Magnetic moments of Gd5Ru3Zn2 (I213)

The starting structure is that of La5Ru3Al2 (I213), with La replaced by Gd, and Al replaced by Zn.

VASP relaxed the atoms and the lattice in PBE+U, with PBE PAW potentials (Zn, Ru_pv, Gd), a 520 eV cutoff, Gaussian smearing of 0.1 eV, U = 6 eV on Gd f and 4×4×4 k-points along the computed cell's own vectors. The spins are collinear and spin–orbit coupling is left out, so no moment has an orbital part. An atom's moment is the part within a sphere round it, so the atoms' moments needn't add up to the cell's. In a test, a search of spin orders like the one below ended with antiparallel spins for three in four known antiferromagnets, and with parallel ones for seven in eight ferromagnets.

Computing times, on virtual CPUs of a shared Intel Xeon server
Method | k-points | Work | Runs | Total CPU time
PBE+U (VASP) | 4×4×4 | 1 cell of 20 atoms, relaxed | 4 | 27 h
A total includes any relaxation, mostly from another method's geometry, and further runs for band edges, spin states, other properties or references, whose cells and meshes can differ.

The PBE+U formation energy is against the pure elements, each relaxed by the same method, and has no fitted corrections. In a test on known compounds, such values lay typically 0.05 eV per atom from measured enthalpies, and over 0.18 in one case of ten. It doesn't show whether the crystal is stable against other compounds.

Property | Method and value
Net spin moment of the 20-atom cell | PBE+U gives 71.81 μB
Formation energy | PBE+U gives −0.303 eV/atom
Volume | PBE+U gives 22.69 Å³ per atom

In PBE+U the state given has parallel spins, and no gap or one of under 0.1 eV. Its spins started with sizes of 7 μB on Gd. The crystal was first relaxed from a start with parallel spins, and two other patterns of signs were then tried at that geometry. The first state is the one given. The nearest other had antiparallel spins that don't cancel, with a net moment of 57.45 μB for this cell, and lay 2 meV per atom of Gd above it. So small a difference leaves the true order open. The relaxation kept the symmetry of the atoms and their starting spins. Any distortions of under 0.02 Å were then averaged out.

The crystal is cubic, I213 (No. 199), with a = 9.682 Å. These and the sites are of the conventional cell, and the computed one has 20 atoms.

Element | Site | Position | Spin moment in PBE+U (μB)
Zn | 8a | 0.2951, 0.2951, 0.2951 | 0.00
Ru | 12b | 0, 1/4, 0.8781 | −0.25
Gd | 12b | 0, 1/4, 0.4340 | 6.94
Gd | 8a | 0.1105, 0.1105, 0.1105 | 6.96